Relaxed structures: CaY2Te3

One point defect at a time was put into CaY2Te3: Te-on-Ca antisite; Te vacancy (next to 6 Y); Y interstitial. The perfect cell has 24 atoms. Its lattice was held, and the atoms relaxed.

CaY2Te3 (P-3m1), relaxed in PBEsol+SOC (our DFT code):
{"group": "P-3m1", "cell": {"a": 4.349, "c": 10.61}, "sites": [["Ca", "1a", 0, 0, 0], ["Te", "1b", 0, 0, 0.5], ["Te", "2d", "1/3", "2/3", 0.173], ["Y", "2d", "1/3", "2/3", 0.6553]]}

A neutral Te-on-Ca antisite in CaY2Te3 (P-3m1), 24-atom cell, relaxed in r2SCAN (our DFT code):
{"group": "P3m1", "cell": {"a": 8.824, "c": 10.754}, "sites": [["Ca", "3d", 0.3303, 0.1651, 0.0101], ["Te", "1a", 0, 0, 0.835], ["Te", "1b", "1/3", "2/3", 0.502], ["Te", "1b", "1/3", "2/3", 0.8888], ["Te", "1c", "2/3", "1/3", 0.1729], ["Te", "3d", 0.1718, 0.3436, 0.1774], ["Te", "3d", 0.3051, 0.1526, 0.5063], ["Te", "3d", 0.535, 0.0699, 0.8132], ["Y", "1a", 0, 0, 0.3247], ["Y", "1c", "2/3", "1/3", 0.6139], ["Y", "3d", 0.1844, 0.3688, 0.7019], ["Y", "3d", 0.5049, 0.0099, 0.343]]}

A neutral Te-on-Ca antisite in CaY2Te3 (P-3m1), 24-atom cell, relaxed in PBEsol (VASP):
{"group": "P3m1", "cell": {"a": 8.701, "c": 10.615}, "sites": [["Ca", "3d", 0.3273, 0.1637, 0.0116], ["Te", "1a", 0, 0, 0.8328], ["Te", "1b", "1/3", "2/3", 0.5016], ["Te", "1b", "1/3", "2/3", 0.8899], ["Te", "1c", "2/3", "1/3", 0.1739], ["Te", "3d", 0.1749, 0.3498, 0.1764], ["Te", "3d", 0.3017, 0.1509, 0.5076], ["Te", "3d", 0.5353, 0.0706, 0.8154], ["Y", "1a", 0, 0, 0.3213], ["Y", "1c", "2/3", "1/3", 0.6123], ["Y", "3d", 0.1838, 0.3677, 0.6977], ["Y", "3d", 0.5043, 0.0086, 0.345]]}

A neutral Te-on-Ca antisite in CaY2Te3 (P-3m1), 24-atom cell, relaxed in PBEsol+SOC (our DFT code):
{"group": "P3m1", "cell": {"a": 8.698, "c": 10.61}, "sites": [["Ca", "3d", 0.3274, 0.1637, 0.0114], ["Te", "1a", 0, 0, 0.8331], ["Te", "1b", "1/3", "2/3", 0.5016], ["Te", "1b", "1/3", "2/3", 0.8906], ["Te", "1c", "2/3", "1/3", 0.1735], ["Te", "3d", 0.1749, 0.3497, 0.1763], ["Te", "3d", 0.3014, 0.1507, 0.5077], ["Te", "3d", 0.5354, 0.0707, 0.8153], ["Y", "1a", 0, 0, 0.321], ["Y", "1c", "2/3", "1/3", 0.6119], ["Y", "3d", 0.1839, 0.3678, 0.6981], ["Y", "3d", 0.5045, 0.009, 0.345]]}

A neutral Te vacancy (next to 6 Y) in CaY2Te3 (P-3m1), 24-atom cell, relaxed in r2SCAN (our DFT code):
{"group": "P-3m1", "cell": {"a": 8.824, "c": 10.754}, "sites": [["Ca", "1a", 0, 0, 0], ["Ca", "3e", 0, 0.5, 0], ["Te", "2d", "1/3", "2/3", 0.1841], ["Te", "3f", 0, 0.5, 0.5], ["Te", "6i", 0.1665, 0.333, 0.8271], ["Y", "2d", "1/3", "2/3", 0.6548], ["Y", "6i", 0.1594, 0.3188, 0.3517]]}

A neutral Te vacancy (next to 6 Y) in CaY2Te3 (P-3m1), 24-atom cell, relaxed in PBEsol (VASP):
{"group": "P-3m1", "cell": {"a": 8.701, "c": 10.615}, "sites": [["Ca", "1a", 0, 0, 0], ["Ca", "3e", 0, 0.5, 0], ["Te", "2d", "1/3", "2/3", 0.1838], ["Te", "3f", 0, 0.5, 0.5], ["Te", "6i", 0.1664, 0.3328, 0.8266], ["Y", "2d", "1/3", "2/3", 0.6555], ["Y", "6i", 0.1612, 0.3224, 0.3492]]}

A neutral Te vacancy (next to 6 Y) in CaY2Te3 (P-3m1), 24-atom cell, relaxed in PBEsol+SOC (our DFT code):
{"group": "P-3m1", "cell": {"a": 8.698, "c": 10.61}, "sites": [["Ca", "1a", 0, 0, 0], ["Ca", "3e", 0, 0.5, 0], ["Te", "2d", "1/3", "2/3", 0.1834], ["Te", "3f", 0, 0.5, 0.5], ["Te", "6i", 0.1664, 0.3328, 0.8269], ["Y", "2d", "1/3", "2/3", 0.6557], ["Y", "6i", 0.1613, 0.3225, 0.3491]]}

A neutral Y interstitial in CaY2Te3 (P-3m1), 24-atom cell, relaxed in r2SCAN (our DFT code):
25
Lattice="8.8244 0 0 -4.4122 7.6421 0 0 0 10.7538" pbc="T T T"
Ca -2.107 6.426 0.886
Te 2.328 1.42 1.864
Te 0.188 5.127 1.864
Te 4.423 5.101 1.881
Te 6.699 1.32 1.974
Y 0.146 2.632 3.708
Y 4.461 2.625 3.739
Y 2.298 6.372 3.739
Y -2.125 6.415 4.066
Te -0.041 0.148 5.383
Te 4.623 0.122 5.354
Te -2.098 3.712 5.383
Te 2.288 3.868 5.433
Y 2.319 1.205 6.918
Y -0.003 5.227 6.918
Y 4.606 5.207 6.901
Y 6.65 1.292 7.292
Te 0.207 2.667 8.738
Te 4.337 2.696 8.75
Te 2.297 6.229 8.75
Te -2.115 6.421 8.827
Y 4.903 0.284 10.465
Ca 8.522 0.252 10.505
Ca 6.686 3.433 10.505
Ca 2.278 3.863 10.709

A neutral Y interstitial in CaY2Te3 (P-3m1), 24-atom cell, relaxed in PBEsol (VASP):
25
Lattice="8.701 0 0 -4.3505 7.5353 0 0 0 10.6148" pbc="T T T"
Ca -2.09 6.329 0.85
Te 4.346 5.021 1.829
Te 2.334 1.388 1.853
Te 0.194 5.095 1.853
Te 6.588 1.292 1.974
Y 0.16 2.604 3.616
Y 4.4 2.642 3.704
Y 2.313 6.258 3.704
Y -2.136 6.302 3.974
Te 4.542 0.11 5.224
Te -0.025 0.177 5.332
Te -2.035 3.658 5.332
Te 2.236 3.803 5.384
Y 2.325 1.2 6.85
Y 4.524 5.124 6.8
Y 0.026 5.181 6.85
Y 6.512 1.248 7.181
Te 0.187 2.62 8.593
Te 4.283 2.676 8.654
Te 2.283 6.139 8.654
Te -2.094 6.326 8.687
Y 4.806 0.263 10.337
Ca 8.416 0.256 10.399
Ca 6.605 3.393 10.399
Ca 2.207 3.786 10.574

A neutral Y interstitial in CaY2Te3 (P-3m1), 24-atom cell, relaxed in PBEsol+SOC (our DFT code):
25
Lattice="8.6982 0 0 -4.3491 7.5329 0 0 0 10.6097" pbc="T T T"
Ca -2.101 6.32 0.848
Te 2.316 1.388 1.832
Te 0.185 5.078 1.832
Te 4.345 5.02 1.852
Te 6.599 1.299 1.979
Y 0.17 2.609 3.633
Y 4.382 2.607 3.691
Y 2.275 6.258 3.691
Y -2.099 6.321 3.97
Te 4.551 0.116 5.261
Te -0.03 0.155 5.307
Te -2.055 3.663 5.307
Te 2.249 3.81 5.385
Y 2.3 1.199 6.837
Y 4.526 5.124 6.813
Y 0.014 5.159 6.837
Y 6.545 1.268 7.176
Te 0.2 2.627 8.609
Te 4.283 2.659 8.641
Te 2.27 6.146 8.641
Te -2.084 6.33 8.685
Y 4.808 0.265 10.355
Ca 8.408 0.252 10.393
Ca 6.597 3.389 10.393
Ca 2.235 3.801 10.566
